Computed properties of YScGa4Al2N8 (I-4m2)

This crystal was derived from InGa2AlN4 (P-42m; itself made from Ga3AlN4 by substitution) by replacing 50% of the In by Sc in an ordered pattern, then replacing In by Y.

Method
Structure relaxed by PBE in the program VASP. Relaxed separately: the machine-learned potential PET-OMAD-S.

Computing times, on virtual CPUs of a shared server
Method | k-points | One run
PBE (VASP) | 7×7×7 | 3.8 min on 4 CPUs
PET-OMAD-S | n/a | under 1 s on 1 CPU
One run is the wall time to compute the 16-atom cell from scratch, at fixed geometry with those k-points, plus any analysis of its bands, orbitals and charges, which differs between methods.

Structure
The crystal is tetragonal (I-4m2). Its primitive cell in extended XYZ format, in Å:
16
Lattice="4.6811 0 4.6019 0 4.6811 4.6019 -4.6811 0 4.6019" pbc="T T T"
N -1.058 3.623 8.004
N 3.575 3.575 8.049
N 1.058 1.058 3.402
N 1.106 1.106 8.049
N 1.106 3.575 10.358
N 1.058 3.623 5.802
N -1.106 1.106 5.756
N 3.623 1.058 5.802
Al 0 0 0.011
Al 0 0 4.591
Ga 0 2.326 2.301
Ga 0 2.355 6.903
Ga 2.326 0 2.301
Ga -2.326 0 2.301
Sc -2.341 2.341 4.602
Y 2.341 2.341 4.602

Y has 4 N at 2.17 Å; Sc has 4 N at 2.09 Å; Al has 4 N at 1.91 to 1.95 Å.

Properties
Property | PBE | PET-OMAD-S
Band gap (eV) | 1.71 | n/a
Formation energy (eV/atom) | −0.850 | −0.978
Volume per atom (Å³) | 12.61 | 12.25
Bulk modulus (GPa) | n/a | 164
Harmonic-mean electron mass (m_e) | 0.227 | n/a
Harmonic-mean hole mass (m_e) | 1.52 | n/a

In PBE the gap is indirect; the valence edge is mainly N p; the conduction edge is mainly N s and Ga s.

Stability
At 0 K, PET-OMAD-S finds no imaginary vibration at the zone centre.